Relaxed structures: TaW

In TaW, one Ta atom in 16 (site 3 of 4) was replaced by Zr or Mo. All runs used one cell of 32 atoms, in which the atoms and the lattice relaxed.

TaW (P-1), relaxed in GAM (VASP):
{"group": "P-1", "cell": {"a": 5.367, "b": 5.607, "c": 9.572, "alpha": 73.03, "beta": 87.2, "gamma": 80.15}, "sites": [["Ta", "2i", 0.12, 0.3792, 0.3728], ["Ta", "2i", 0.1288, 0.1259, 0.8757], ["Ta", "2i", 0.133, 0.8768, 0.3721], ["Ta", "2i", 0.375, 0.8738, 0.6304], ["W", "2i", 0.1234, 0.624, 0.8794], ["W", "2i", 0.3726, 0.1289, 0.1223], ["W", "2i", 0.3784, 0.3769, 0.6252], ["W", "2i", 0.3793, 0.6265, 0.1225]]}

TaW (P-1), relaxed in HSE06 (our DFT code):
{"group": "P-1", "cell": {"a": 5.365, "b": 5.596, "c": 9.486, "alpha": 73.14, "beta": 87.56, "gamma": 80.32}, "sites": [["Ta", "2i", 0.1168, 0.3799, 0.3727], ["Ta", "2i", 0.1303, 0.1261, 0.8758], ["Ta", "2i", 0.1356, 0.877, 0.3714], ["Ta", "2i", 0.3752, 0.8737, 0.6321], ["W", "2i", 0.123, 0.6239, 0.8806], ["W", "2i", 0.3719, 0.1295, 0.122], ["W", "2i", 0.3799, 0.3771, 0.6251], ["W", "2i", 0.3799, 0.6271, 0.122]]}

Zr substituting for Ta (site 3 of 4) in TaW (P-1), 1 in 16, relaxed in r2SCAN (our DFT code):
32
Lattice="-4.3932 5.5453 -0.0001 -6.3427 -5.5044 0.0049 -0.5248 -2.7775 9.1206" pbc="T T T"
W -6.583 -3.092 1.095
W -9.011 -1.695 1.114
W -3.637 -1.715 1.106
Ta -0.762 -0.35 1.13
Ta -6.146 -0.339 1.114
W -8.559 1.081 1.113
W -3.173 1.071 1.086
W -5.608 2.431 1.085
Ta -5.577 -5.165 3.392
Ta -8.067 -3.788 3.369
Ta -5.184 -2.411 3.4
W -2.206 -1.062 3.417
W -7.603 -1.025 3.418
Zr -4.595 0.358 3.394
Ta -7.112 1.754 3.356
Ta -4.192 3.173 3.397
Ta -7.068 -5.873 5.729
Ta -6.659 -3.093 5.74
W -9.028 -1.691 5.715
W -3.659 -1.717 5.71
Ta -5.684 2.431 5.738
Ta -4.169 -4.481 5.76
Ta -6.1 -0.359 5.75
Ta -3.179 1.058 5.793
W -5.651 -5.17 8.027
W -8.072 -3.798 8.014
W -2.704 -3.821 8.007
Ta -10.499 -2.382 7.998
Ta -5.13 -2.407 7.992
W -7.627 -1.019 8.01
W -2.251 -1.049 8.013
W -4.678 0.36 8.027

Zr substituting for Ta (site 3 of 4) in TaW (P-1), 1 in 16, relaxed in PBEsol (our DFT code):
32
Lattice="-4.3536 5.5063 -0.0026 -6.3029 -5.4795 -0.0104 -0.5094 -2.7537 9.0766" pbc="T T T"
W -6.537 -3.079 1.081
W -8.946 -1.697 1.093
W -3.612 -1.711 1.094
Ta -6.094 -0.342 1.1
Ta -0.752 -0.347 1.123
W -8.49 1.062 1.096
W -3.147 1.059 1.082
W -5.563 2.414 1.078
Ta -8.003 -3.768 3.344
Ta -7.048 1.739 3.34
Ta -5.544 -5.141 3.365
Ta -5.134 -2.399 3.375
W -2.188 -1.053 3.396
W -7.543 -1.026 3.388
Zr -4.566 0.35 3.374
Ta -4.144 3.145 3.378
Ta -7.021 -5.84 5.686
Ta -4.135 -4.457 5.717
Ta -6.595 -3.076 5.698
W -8.956 -1.69 5.673
W -3.626 -1.708 5.68
Ta -6.054 -0.357 5.711
Ta -3.148 1.048 5.75
Ta -5.621 2.417 5.705
Ta -10.414 -2.375 7.943
Ta -5.085 -2.393 7.946
W -5.602 -5.142 7.973
W -8.005 -3.777 7.959
W -2.677 -3.792 7.962
W -7.555 -1.014 7.96
W -2.221 -1.036 7.972
W -4.628 0.356 7.978

Zr substituting for Ta (site 3 of 4) in TaW (P-1), 1 in 16, relaxed in GAM (VASP):
32
Lattice="-4.3941 5.5462 -0.0065 -6.3534 -5.5127 -0.0065 -0.5122 -2.7783 9.1794" pbc="T T T"
W -6.591 -3.099 1.096
W -9.02 -1.701 1.109
W -3.643 -1.72 1.113
Ta -6.145 -0.339 1.117
Ta -0.758 -0.349 1.137
W -8.565 1.077 1.109
W -3.175 1.068 1.093
W -5.612 2.432 1.09
Ta -5.586 -5.17 3.41
Ta -8.072 -3.794 3.381
Ta -5.177 -2.412 3.415
W -2.202 -1.061 3.439
W -7.607 -1.03 3.431
Zr -4.603 0.357 3.414
Ta -7.114 1.749 3.376
Ta -4.182 3.166 3.413
W -9.033 -1.698 5.733
W -3.657 -1.72 5.74
Ta -7.074 -5.882 5.751
Ta -4.166 -4.486 5.786
Ta -6.654 -3.103 5.76
Ta -6.104 -0.362 5.776
Ta -3.173 1.054 5.814
Ta -5.673 2.428 5.761
Ta -10.501 -2.392 8.028
Ta -5.128 -2.411 8.033
W -7.62 -1.025 8.047
W -5.647 -5.176 8.065
W -8.07 -3.805 8.05
W -2.697 -3.823 8.053
W -2.239 -1.047 8.056
W -4.668 0.357 8.066

Zr substituting for Ta (site 3 of 4) in TaW (P-1), 1 in 16, relaxed in HSE06 (our DFT code):
32
Lattice="-4.404 5.5493 -0.0041 -6.3417 -5.4952 0.0204 -0.5317 -2.7905 9.1092" pbc="T T T"
W -6.585 -3.087 1.098
W -9.017 -1.683 1.124
W -3.638 -1.708 1.112
Ta -6.159 -0.332 1.12
Ta -0.768 -0.35 1.13
W -8.571 1.093 1.117
W -3.179 1.076 1.082
W -5.616 2.432 1.081
Ta -7.126 1.753 3.341
Ta -5.571 -5.159 3.399
Ta -8.08 -3.787 3.368
Ta -5.203 -2.406 3.403
W -2.214 -1.065 3.417
W -7.613 -1.021 3.424
Zr -4.589 0.362 3.391
Ta -4.215 3.177 3.39
Ta -7.063 -5.877 5.734
Ta -6.678 -3.095 5.744
W -9.036 -1.688 5.716
W -3.664 -1.719 5.702
Ta -6.097 -0.365 5.747
Ta -5.707 2.422 5.728
Ta -4.17 -4.482 5.77
Ta -3.185 1.056 5.799
W -5.66 -5.172 8.033
W -8.081 -3.802 8.018
W -2.708 -3.832 8.002
Ta -10.51 -2.382 7.998
Ta -5.135 -2.413 7.986
W -2.261 -1.063 8.004
W -7.644 -1.023 8.008
W -4.694 0.355 8.023

Mo substituting for Ta (site 3 of 4) in TaW (P-1), 1 in 16, relaxed in r2SCAN (our DFT code):
32
Lattice="-4.3892 5.5063 0.0074 -6.3352 -5.4642 0.0122 -0.5365 -2.7553 9.0987" pbc="T T T"
W -6.577 -3.069 1.108
W -8.995 -1.68 1.129
W -3.632 -1.707 1.114
Ta -0.762 -0.352 1.134
W -3.197 1.046 1.139
W -8.546 1.076 1.131
W -5.608 2.421 1.101
Ta -6.105 -0.319 1.166
Ta -5.578 -5.133 3.391
Ta -8.045 -3.749 3.371
Ta -5.147 -2.334 3.401
W -7.611 -1.018 3.42
W -2.256 -1.024 3.411
Mo -4.621 0.355 3.39
Ta -7.069 1.719 3.375
Ta -4.197 3.074 3.398
Ta -7.07 -5.831 5.717
Ta -4.175 -4.439 5.745
Ta -6.658 -3.069 5.724
W -9.025 -1.68 5.703
W -3.659 -1.702 5.703
Ta -6.088 -0.335 5.697
Ta -3.219 1.031 5.713
Ta -5.689 2.426 5.732
W -5.658 -5.126 8.018
W -8.073 -3.768 7.999
W -2.713 -3.787 7.993
Ta -10.496 -2.366 7.987
Ta -5.139 -2.383 7.981
W -7.622 -1.016 7.999
W -2.264 -1.028 7.989
W -4.68 0.354 8.012

Mo substituting for Ta (site 3 of 4) in TaW (P-1), 1 in 16, relaxed in PBEsol (our DFT code):
32
Lattice="-4.3447 5.4746 0.0044 -6.2945 -5.4515 -0.0041 -0.5208 -2.7361 9.0487" pbc="T T T"
W -6.53 -3.064 1.092
W -8.928 -1.69 1.106
W -3.608 -1.705 1.103
Ta -0.752 -0.35 1.126
Ta -6.055 -0.328 1.146
W -3.166 1.035 1.128
W -8.473 1.056 1.112
W -5.558 2.402 1.094
Ta -7.986 -3.743 3.343
Ta -5.545 -5.118 3.361
Ta -5.101 -2.336 3.372
W -7.541 -1.021 3.386
W -2.23 -1.02 3.387
Mo -4.582 0.346 3.365
Ta -7.003 1.706 3.352
Ta -4.144 3.061 3.375
Ta -7.022 -5.811 5.67
Ta -4.14 -4.426 5.697
Ta -6.592 -3.059 5.68
W -8.948 -1.683 5.659
W -3.626 -1.696 5.665
Ta -6.037 -0.338 5.657
Ta -3.18 1.025 5.677
Ta -5.619 2.41 5.69
W -8.004 -3.756 7.94
W -2.684 -3.767 7.942
Ta -10.406 -2.368 7.926
Ta -5.091 -2.375 7.929
W -7.547 -1.015 7.944
W -2.231 -1.019 7.943
W -5.606 -5.108 7.957
W -4.627 0.349 7.959

Mo substituting for Ta (site 3 of 4) in TaW (P-1), 1 in 16, relaxed in GAM (VASP):
32
Lattice="-4.3787 5.523 0.0001 -6.3388 -5.4957 -0.0062 -0.5181 -2.7621 9.1358" pbc="T T T"
W -6.574 -3.09 1.1
W -8.994 -1.7 1.116
W -3.631 -1.721 1.11
Ta -0.757 -0.352 1.138
W -3.191 1.048 1.139
W -8.535 1.067 1.116
W -5.599 2.425 1.096
Ta -6.098 -0.33 1.155
Ta -5.578 -5.157 3.395
Ta -8.038 -3.772 3.371
Ta -5.134 -2.355 3.403
W -7.596 -1.033 3.419
W -2.245 -1.03 3.423
Mo -4.612 0.352 3.397
Ta -7.054 1.718 3.38
Ta -4.18 3.089 3.407
Ta -7.066 -5.858 5.723
Ta -6.637 -3.088 5.728
W -9.013 -1.696 5.702
W -3.648 -1.711 5.719
Ta -6.074 -0.342 5.704
Ta -3.2 1.036 5.728
Ta -5.666 2.431 5.745
Ta -4.161 -4.464 5.752
W -5.641 -5.152 8.03
W -8.055 -3.79 8.011
W -2.698 -3.801 8.017
Ta -10.477 -2.384 7.994
Ta -5.122 -2.397 8.001
W -7.596 -1.025 8.008
W -2.244 -1.031 8.018
W -4.657 0.355 8.031

Mo substituting for Ta (site 3 of 4) in TaW (P-1), 1 in 16, relaxed in HSE06 (our DFT code):
32
Lattice="-4.3949 5.4996 0.0055 -6.3301 -5.447 0.0237 -0.542 -2.7589 9.1014" pbc="T T T"
W -6.572 -3.06 1.112
W -8.993 -1.666 1.138
W -3.629 -1.702 1.115
Ta -0.767 -0.353 1.135
W -3.204 1.047 1.144
W -8.551 1.083 1.135
W -5.611 2.42 1.098
Ta -6.106 -0.311 1.178
Ta -5.565 -5.12 3.399
Ta -8.04 -3.736 3.372
Ta -5.152 -2.315 3.408
W -7.621 -1.013 3.43
W -2.266 -1.021 3.418
Mo -4.621 0.356 3.392
Ta -7.075 1.713 3.374
Ta -4.216 3.059 3.4
Ta -7.059 -5.821 5.728
Ta -6.67 -3.065 5.734
W -9.027 -1.673 5.709
W -3.658 -1.7 5.708
Ta -6.083 -0.335 5.699
Ta -3.228 1.026 5.713
Ta -5.708 2.422 5.74
Ta -4.174 -4.427 5.762
W -5.663 -5.116 8.033
W -8.074 -3.764 8.01
W -2.714 -3.786 8.002
Ta -10.496 -2.361 7.997
Ta -5.141 -2.382 7.988
W -7.628 -1.019 8.006
W -2.273 -1.031 7.993
W -4.689 0.352 8.022
